Relaxed structures: Ba2SnTe3

In Ba2SnTe3, a fraction x of the Ba atoms was replaced by Sr. Every composition used one cell of 12 atoms with 4 of these sites, and the atoms and the lattice relaxed.

Ba3SrSn2Te6 (P1), relaxed in PBEsol (VASP):
12
Lattice="-3.3853 -7.4884 0.003 3.4013 -7.4957 -0.0137 -0.0252 2.9798 8.9835" pbc="T T T"
Te 0.019 -9.562 0.664
Sr 0.008 -2.263 0.746
Te -3.172 -6.813 2.232
Sn -0.167 -6.702 2.214
Ba 0.013 -11.241 3.711
Te 0.001 -3.878 3.679
Te -0.011 -8.081 5.2
Ba -0.023 -0.818 5.261
Sn 0.162 -5.318 6.768
Te 3.154 -5.293 6.774
Ba -0.015 -9.719 8.237
Te -0.024 -2.338 8.352

Ba3SrSn2Te6 (P1), relaxed in r2SCAN (VASP) (doubtful: the cells may differ in a second way, such as a distortion that only some of them made, so their differences needn't come from the stated change):
12
Lattice="-3.397 -7.6082 -0.0158 3.5208 -7.6644 -0.0054 -0.0108 3.0434 9.2157" pbc="T T T"
Te 0.102 -9.777 0.641
Sr 0.031 -2.264 0.742
Sn -0.139 -6.639 2.18
Te -3.106 -6.901 2.298
Te 0.026 -3.893 3.668
Ba 0.099 -11.447 3.791
Te 0.087 -8.284 5.412
Ba 0.013 -0.849 5.407
Te 3.229 -5.44 6.938
Sn 0.263 -5.637 7.009
Ba 0.072 -9.943 8.473
Te 0.002 -2.302 8.609

BaSrSnTe3 (C2), relaxed in PBEsol (VASP):
{"group": "C2", "cell": {"a": 14.878, "b": 6.713, "c": 9.381, "beta": 108.36}, "sites": [["Ba", "4c", 0.1707, 0.001, 0.3338], ["Sn", "2a", 0, 0.523, 0], ["Sn", "2b", 0, 0.4754, 0.5], ["Sr", "4c", 0.1663, 0.9986, 0.8351], ["Te", "2a", 0, 0.9742, 0], ["Te", "2b", 0, 0.0294, 0.5], ["Te", "4c", 0.1569, 0.4986, 0.8348], ["Te", "4c", 0.1582, 0.5008, 0.3221]]}

BaSrSnTe3 (C2), relaxed in r2SCAN (VASP):
{"group": "C2", "cell": {"a": 15.097, "b": 6.842, "c": 9.544, "beta": 108.42}, "sites": [["Ba", "4c", 0.1707, 0.001, 0.3336], ["Sn", "2a", 0, 0.527, 0], ["Sn", "2b", 0, 0.4713, 0.5], ["Sr", "4c", 0.1665, 0.9986, 0.8355], ["Te", "2a", 0, 0.9643, 0], ["Te", "2b", 0, 0.0391, 0.5], ["Te", "4c", 0.1575, 0.4988, 0.8355], ["Te", "4c", 0.1592, 0.5007, 0.3221]]}

BaSr3Sn2Te6 (P1), relaxed in PBEsol (VASP):
12
Lattice="-3.3136 -7.3728 0.0062 3.325 -7.378 -0.0099 -0.0236 2.9293 8.8283" pbc="T T T"
Te 0.016 -9.513 0.697
Sr 0.01 -2.214 0.732
Te -3.181 -6.613 2.157
Sn -0.142 -6.628 2.19
Sr 0.012 -11.069 3.656
Te 0.005 -3.846 3.655
Te -0.015 -8.061 5.14
Ba -0.023 -0.772 5.158
Sn 0.137 -5.197 6.638
Te 3.157 -5.113 6.635
Sr -0.022 -9.565 8.094
Te -0.027 -2.339 8.196

BaSr3Sn2Te6 (P1), relaxed in r2SCAN (VASP):
12
Lattice="-3.3528 -7.4751 -0.0035 3.4108 -7.5013 -0.0113 -0.0217 2.9808 9.0014" pbc="T T T"
Te 0.054 -9.677 0.679
Sr 0.021 -2.235 0.736
Te -3.152 -6.69 2.197
Sn -0.154 -6.617 2.182
Sr 0.051 -11.226 3.714
Te 0.017 -3.877 3.676
Te 0.025 -8.204 5.279
Ba -0.01 -0.792 5.259
Sn 0.196 -5.381 6.816
Te 3.171 -5.207 6.757
Sr 0.016 -9.721 8.253
Te -0.015 -2.345 8.37

Sr2SnTe3 (C2/c), relaxed in PBEsol (VASP):
{"group": "C2/c", "cell": {"a": 14.635, "b": 6.556, "c": 9.219, "beta": 108.36}, "sites": [["Sn", "4e", 0, 0.4809, 0.75], ["Sr", "8f", 0.1675, 0.0016, 0.5837], ["Te", "4e", 0, 0.0156, 0.75], ["Te", "8f", 0.1605, 0.4984, 0.0803]]}

Sr2SnTe3 (C2/c), relaxed in r2SCAN (VASP):
{"group": "C2/c", "cell": {"a": 14.843, "b": 6.675, "c": 9.364, "beta": 108.39}, "sites": [["Sn", "4e", 0, 0.475, 0.25], ["Sr", "8f", 0.1676, 0.0019, 0.0837], ["Te", "4e", 0, 0.026, 0.25], ["Te", "8f", 0.1612, 0.4983, 0.5807]]}
